Relaxed structures: Ti2NBr

In Ti2NBr, every Br atom was replaced by Cl or I. Each began in the structure of Ti2NBr, and the atoms and the lattice relaxed within its symmetry.

Ti2NCl (P-6m2), held on the lattice of Ti2NBr, relaxed in PBE (Quantum ESPRESSO):
{"group": "P-6m2", "cell": {"a": 3.083, "c": 6.681}, "sites": [["Cl", "1d", "1/3", "2/3", 0.5], ["N", "1a", 0, 0, 0], ["Ti", "2i", "2/3", "1/3", 0.1963]]}
